Ag2PS3 (Imm2)

Ag2PS3 was derived from Ag2AsS3 (Imm2) by replacing As by P.

How was it computed?
PBEsol: plane-wave DFT (our DFT code), gave the structure
HSE06: hybrid DFT (our DFT code), relaxed for itself
MACE-MPA-0: machine-learned potential, relaxed for itself
r2SCAN: meta-GGA DFT (VASP), relaxed for itself

Computing times, on virtual CPUs of a shared AMD EPYC server
Method | k-points | One run
PBEsol (our DFT code) | 8×8×8 | 47 s on 1 CPU
r2SCAN (VASP) | 8×8×8 | not given
HSEsol (our DFT code) | 7×7×7 | 57 s on 4 CPUs
HSE06 (our DFT code) | 7×7×7 | 61 s on 4 CPUs
MACE-MPA-0 | n/a | under 1 s on 1 CPU
One run is the wall time to compute the 6-atom cell from scratch, at fixed geometry with those k-points, plus any analysis of its bands, orbitals and charges, which differs between methods.

A machine-learned potential finds that this structure, once disturbed, distorts and gains at least 8 meV per atom. The formation energy's elemental references include orthorhombic P and the S8 molecule. HSE06 tends to make a metal's bands too wide and its moments too large, so a GGA is often nearer to measurement. The density of states is a broadened average over interpolated bands, and can be 20% or more from the value at the Fermi level itself.

Where are the atoms?
data_Ag2PS3
_symmetry_space_group_name_H-M 'Imm2'
_symmetry_Int_Tables_number 44
_cell_length_a 4.127
_cell_length_b 11.01
_cell_length_c 5.428
_cell_angle_alpha 90
_cell_angle_beta 90
_cell_angle_gamma 90
loop_
_atom_site_label
_atom_site_fract_x
_atom_site_fract_y
_atom_site_fract_z
S1 0 0.5 0.3494
S2 0 0.1537 0.2419
P1 0 0 0.0204
Ag1 0 0.3515 0.0002

What is known of its stability?
At 0 K, PBEsol finds no imaginary vibration at the zone centre, though r2SCAN finds it unstable against strain.

What does the calculation predict?
Property | PBEsol | HSE06 | MACE-MPA-0 | r2SCAN
Formation energy (eV/atom) | −0.151 | −0.184 | −0.142 | −0.191
Volume per atom (Å³) | 20.55 | 21.72 | 21.72 | 21.36
Bulk modulus (GPa) | 64 | n/a | 52 | n/a
Density of states at E_F (states/eV per atom) | 0.24 | 0.06 | n/a | 0.10
Shear modulus (GPa) | 17 | n/a | 13 | n/a
Debye temperature from elasticity (K) | 235 | n/a | 209 | n/a
Highest phonon at Γ (cm⁻¹) | 477 | 518 | 435 | 496

It has no band gap in PBEsol. It has none in HSEsol or HSE06 either.